Relaxed structures: Cs2NiBr5

Films of Cs2NiBr5 with (100) faces were cut to different thicknesses. Each has the bulk's composition, and bare surfaces. Indices refer to the conventional cell of the ordered crystal (I4mm). The in-plane lattice was held at the bulk's, and all atoms relaxed.

The (100) surface of Cs2NiBr5 (I4mm), 7.5 Å film, spin-polarized, relaxed in r2SCAN:
16
Lattice="7.6562 0 0 0 10.3327 0 0 0 20.0549" pbc="T T F"
Br 2.179 7.844 6.555
Br 5.477 7.844 6.555
Br 3.828 4.992 8.102
Cs 0 5.283 8.054
Ni 3.828 7.454 8.2
Cs 0 10.163 8.323
Br 2.159 7.724 9.906
Br 5.497 7.724 9.906
Br 1.669 2.557 10.149
Br 5.987 2.557 10.149
Cs 3.828 4.997 11.732
Ni 0 2.288 11.855
Cs 3.828 0.116 12.001
Br 0 10.158 11.953
Br 1.649 2.678 13.5
Br 6.007 2.678 13.5

The (100) surface of Cs2NiBr5 (I4mm), 7.5 Å film, spin-polarized, relaxed in PBEsol:
16
Lattice="7.5227 0 0 0 10.0466 0 0 0 20.0549" pbc="T T F"
Br 2.137 7.6 6.616
Br 5.385 7.6 6.616
Cs 0 5.151 8.122
Br 3.761 4.826 8.175
Ni 3.761 7.261 8.253
Cs 0 9.893 8.322
Br 2.113 7.532 9.928
Br 5.409 7.532 9.928
Br 1.648 2.508 10.127
Br 5.875 2.508 10.127
Cs 3.761 4.87 11.733
Ni 0 2.238 11.802
Cs 3.761 0.127 11.933
Br 0 9.849 11.88
Br 1.624 2.577 13.439
Br 5.899 2.577 13.439

The (100) surface of Cs2NiBr5 (I4mm), 11.3 Å film, spin-polarized, relaxed in r2SCAN:
24
Lattice="7.6562 0 0 0 10.3327 0 0 0 23.8164" pbc="T T F"
Br 2.175 7.81 6.474
Br 5.482 7.81 6.474
Cs 0 5.287 8.046
Br 3.828 4.975 8.114
Ni 3.828 7.443 8.121
Cs 0 10.185 8.259
Br 2.158 7.737 9.813
Br 5.498 7.737 9.813
Br 1.665 2.625 10.226
Br 5.991 2.625 10.226
Cs 3.828 0.007 11.908
Ni 0 2.288 11.908
Cs 3.828 5.157 11.908
Br 0 10.164 11.908
Br 1.665 2.625 13.59
Br 5.991 2.625 13.59
Br 2.158 7.737 14.003
Br 5.498 7.737 14.003
Cs 0 10.185 15.558
Br 3.828 4.975 15.702
Ni 3.828 7.443 15.695
Cs 0 5.287 15.77
Br 2.175 7.81 17.342
Br 5.482 7.81 17.342

The (100) surface of Cs2NiBr5 (I4mm), 11.3 Å film, spin-polarized, relaxed in PBEsol:
24
Lattice="7.5227 0 0 0 10.0466 0 0 0 23.8164" pbc="T T F"
Br 2.132 7.572 6.566
Br 5.391 7.572 6.566
Cs 0 5.149 8.143
Br 3.761 4.812 8.216
Ni 3.761 7.252 8.202
Cs 0 9.909 8.306
Br 2.113 7.541 9.866
Br 5.409 7.541 9.866
Br 1.642 2.553 10.248
Br 5.881 2.553 10.248
Cs 3.761 0.029 11.908
Ni 0 2.235 11.908
Cs 3.761 5.021 11.908
Br 0 9.852 11.908
Br 1.642 2.553 13.569
Br 5.881 2.553 13.569
Br 2.113 7.541 13.95
Br 5.409 7.541 13.95
Cs 0 9.909 15.51
Br 3.761 4.812 15.6
Ni 3.761 7.252 15.615
Cs 0 5.149 15.674
Br 2.132 7.572 17.25
Br 5.391 7.572 17.25

The (100) surface of Cs2NiBr5 (I4mm), 15.0 Å film, spin-polarized, relaxed in r2SCAN:
32
Lattice="7.6562 0 0 0 10.3327 0 0 0 27.5779" pbc="T T F"
Br 2.176 7.811 6.451
Br 5.48 7.811 6.451
Cs 0 5.284 8.006
Br 3.828 4.976 8.087
Ni 3.828 7.442 8.098
Cs 0 10.176 8.233
Br 2.157 7.735 9.791
Br 5.499 7.735 9.791
Br 1.667 2.607 10.156
Br 5.989 2.607 10.156
Ni 0 2.281 11.834
Cs 3.828 0.009 11.893
Cs 3.828 5.171 11.871
Br 0 10.156 11.896
Br 1.665 2.629 13.504
Br 5.991 2.629 13.504
Br 2.163 7.795 14.074
Br 5.493 7.795 14.074
Cs 0 0.005 15.707
Br 3.828 4.99 15.682
Cs 0 5.175 15.685
Ni 3.828 7.447 15.744
Br 2.161 7.773 17.422
Br 5.496 7.773 17.422
Br 1.671 2.569 17.787
Br 5.985 2.569 17.787
Cs 3.828 5.01 19.345
Ni 0 2.276 19.479
Br 0 10.142 19.491
Cs 3.828 0.118 19.572
Br 1.652 2.645 21.127
Br 6.004 2.645 21.127

The (100) surface of Cs2NiBr5 (I4mm), 15.0 Å film, spin-polarized, relaxed in PBEsol:
32
Lattice="7.5227 0 0 0 10.0466 0 0 0 27.5779" pbc="T T F"
Br 2.134 7.568 6.576
Br 5.389 7.568 6.576
Cs 0 5.145 8.141
Br 3.761 4.812 8.228
Ni 3.761 7.251 8.213
Cs 0 9.901 8.308
Br 2.112 7.541 9.877
Br 5.411 7.541 9.877
Br 1.647 2.538 10.207
Br 5.876 2.538 10.207
Cs 3.761 0.023 11.93
Ni 0 2.23 11.862
Cs 3.761 5.037 11.912
Br 0 9.845 11.924
Br 1.642 2.556 13.513
Br 5.881 2.556 13.513
Br 2.119 7.579 14.065
Br 5.404 7.579 14.065
Cs 0 5.046 15.648
Cs 0 0.014 15.666
Br 3.761 4.821 15.654
Ni 3.761 7.253 15.716
Br 2.115 7.561 17.371
Br 5.408 7.561 17.371
Br 1.65 2.518 17.701
Br 5.873 2.518 17.701
Cs 3.761 4.878 19.27
Br 0 9.835 19.35
Cs 3.761 0.122 19.437
Ni 0 2.227 19.365
Br 1.628 2.545 21.002
Br 5.895 2.545 21.002

The (100) surface of Cs2NiBr5 (I4mm), 18.8 Å film, spin-polarized, relaxed in r2SCAN:
40
Lattice="7.6562 0 0 0 10.3327 0 0 0 31.3394" pbc="T T F"
Br 2.176 7.81 6.415
Br 5.48 7.81 6.415
Cs 0 5.283 7.972
Br 3.828 4.974 8.05
Ni 3.828 7.441 8.062
Cs 0 10.175 8.201
Br 2.157 7.732 9.755
Br 5.499 7.732 9.755
Br 1.666 2.608 10.127
Br 5.99 2.608 10.127
Ni 0 2.282 11.807
Cs 3.828 5.165 11.837
Cs 3.828 0.008 11.853
Br 0 10.158 11.864
Br 1.666 2.629 13.477
Br 5.99 2.629 13.477
Br 2.16 7.776 14.003
Br 5.496 7.776 14.003
Cs 0 0.025 15.67
Br 3.828 4.979 15.67
Cs 0 5.178 15.67
Ni 3.828 7.439 15.67
Br 2.16 7.776 17.336
Br 5.496 7.776 17.336
Br 1.666 2.629 17.863
Br 5.99 2.629 17.863
Cs 3.828 0.008 19.486
Ni 0 2.282 19.533
Cs 3.828 5.165 19.503
Br 0 10.158 19.475
Br 1.666 2.608 21.212
Br 5.99 2.608 21.212
Br 2.157 7.732 21.584
Br 5.499 7.732 21.584
Cs 0 10.175 23.138
Br 3.828 4.974 23.289
Ni 3.828 7.441 23.277
Cs 0 5.283 23.367
Br 2.176 7.81 24.924
Br 5.48 7.81 24.924

The (100) surface of Cs2NiBr5 (I4mm), 18.8 Å film, spin-polarized, relaxed in PBEsol:
40
Lattice="7.5227 0 0 0 10.0466 0 0 0 31.3394" pbc="T T F"
Br 2.133 7.567 6.574
Br 5.389 7.567 6.574
Cs 0 5.142 8.139
Br 3.761 4.808 8.225
Ni 3.761 7.247 8.211
Cs 0 9.898 8.313
Br 2.112 7.536 9.875
Br 5.411 7.536 9.875
Br 1.645 2.539 10.213
Br 5.878 2.539 10.213
Cs 3.761 0.022 11.923
Ni 0 2.231 11.869
Cs 3.761 5.031 11.913
Br 0 9.846 11.929
Br 1.643 2.556 13.521
Br 5.879 2.556 13.521
Br 2.114 7.566 14.024
Br 5.409 7.566 14.024
Cs 0 0.032 15.67
Br 3.761 4.815 15.67
Cs 0 5.041 15.67
Ni 3.761 7.25 15.67
Br 2.114 7.566 17.315
Br 5.409 7.566 17.315
Br 1.643 2.556 17.819
Br 5.879 2.556 17.819
Cs 3.761 0.022 19.417
Cs 3.761 5.031 19.427
Br 0 9.846 19.411
Ni 0 2.231 19.47
Br 1.645 2.539 21.126
Br 5.878 2.539 21.126
Br 2.112 7.536 21.464
Br 5.411 7.536 21.464
Cs 0 9.898 23.026
Br 3.761 4.808 23.114
Ni 3.761 7.247 23.129
Cs 0 5.142 23.201
Br 2.133 7.567 24.765
Br 5.389 7.567 24.765
